Relaxed structures: GaAs

Biaxial strain was applied to GaAs in the (111) plane. Positive strain is tensile. The atoms and the rest of the lattice relaxed, so that the only stress is the imposed one.

GaAs (F-43m), relaxed in MS2 (VASP):
{"group": "F-43m", "cell": {"a": 5.645}, "sites": [["As", "4d", 0.25, 0.25, 0.75], ["Ga", "4a", 0, 0, 0]]}

GaAs (F-43m), -3% biaxial strain in the (111) plane, relaxed in PBEsol (GPAW):
{"group": "R3m", "cell": {"a": 3.903, "c": 10.011}, "sites": [["As", "3a", 0, 0, 0.7523], ["Ga", "3a", 0, 0, 0.9977]]}

GaAs (F-43m), -3% biaxial strain in the (111) plane, relaxed in PBE (VASP):
{"group": "R3m", "cell": {"a": 3.942, "c": 10.087}, "sites": [["As", "3a", 0, 0, 0.248], ["Ga", "3a", 0, 0, 0.002]]}

GaAs (F-43m), -3% biaxial strain in the (111) plane, relaxed in MS2 (VASP):
{"group": "R3m", "cell": {"a": 3.872, "c": 9.938}, "sites": [["As", "3a", 0, 0, 0.248], ["Ga", "3a", 0, 0, 0.002]]}

GaAs (F-43m), -1.5% biaxial strain in the (111) plane, relaxed in PBEsol (GPAW):
{"group": "R3m", "cell": {"a": 3.963, "c": 9.93}, "sites": [["As", "3a", 0, 0, 0.2489], ["Ga", "3a", 0, 0, 0.0011]]}

GaAs (F-43m), -1.5% biaxial strain in the (111) plane, relaxed in PBE (VASP):
{"group": "R3m", "cell": {"a": 4.003, "c": 10.019}, "sites": [["As", "3a", 0, 0, 0.2491], ["Ga", "3a", 0, 0, 0.0009]]}

GaAs (F-43m), -1.5% biaxial strain in the (111) plane, relaxed in MS2 (VASP):
{"group": "R3m", "cell": {"a": 3.932, "c": 9.852}, "sites": [["As", "3a", 0, 0, 0.751], ["Ga", "3a", 0, 0, 0.999]]}

GaAs (F-43m), +1.5% biaxial strain in the (111) plane, relaxed in PBEsol (GPAW):
{"group": "R3m", "cell": {"a": 4.084, "c": 9.782}, "sites": [["As", "3a", 0, 0, 0.749], ["Ga", "3a", 0, 0, 0.001]]}

GaAs (F-43m), +3% biaxial strain in the (111) plane, relaxed in PBEsol (GPAW):
{"group": "R3m", "cell": {"a": 4.144, "c": 9.715}, "sites": [["As", "3a", 0, 0, 0.748], ["Ga", "3a", 0, 0, 0.002]]}

GaAs (F-43m), +3% biaxial strain in the (111) plane, relaxed in PBE (VASP):
{"group": "R3m", "cell": {"a": 4.186, "c": 9.838}, "sites": [["As", "3a", 0, 0, 0.7483], ["Ga", "3a", 0, 0, 0.0017]]}

GaAs (F-43m), +3% biaxial strain in the (111) plane, relaxed in MS2 (VASP):
{"group": "R3m", "cell": {"a": 4.111, "c": 9.641}, "sites": [["As", "3a", 0, 0, 0.7476], ["Ga", "3a", 0, 0, 0.0024]]}

GaAs (F-43m), +3% biaxial strain in the (111) plane, other dimensions held, relaxed in PBEsol (GPAW):
{"group": "R3m", "cell": {"a": 4.144, "c": 9.855}, "sites": [["As", "3a", 0, 0, 0.7487], ["Ga", "3a", 0, 0, 0.0013]]}

GaAs (F-43m), +3% biaxial strain in the (111) plane, other dimensions held, relaxed in PBE (VASP):
{"group": "R3m", "cell": {"a": 4.186, "c": 9.954}, "sites": [["As", "3a", 0, 0, 0.7488], ["Ga", "3a", 0, 0, 0.0012]]}

GaAs (F-43m), +3% biaxial strain in the (111) plane, other dimensions held, relaxed in MS2 (VASP):
{"group": "R3m", "cell": {"a": 4.111, "c": 9.777}, "sites": [["As", "3a", 0, 0, 0.7485], ["Ga", "3a", 0, 0, 0.0015]]}
